Relaxed structures: Pt3Al7

In Pt3Al7, every Pt atom was replaced by Ni or Pd. Each began in the structure of Pt3Al7, and the atoms and the lattice relaxed within its symmetry.

Ni3Al7 (Im-3m), held on the lattice of Pt3Al7, relaxed in LDA (VASP):
{"group": "Im-3m", "cell": {"a": 8.682}, "sites": [["Al", "12d", 0, 0.25, 0.5], ["Al", "16f", 0.1588, 0.1588, 0.1588], ["Ni", "12e", 0, 0, 0.3504]]}
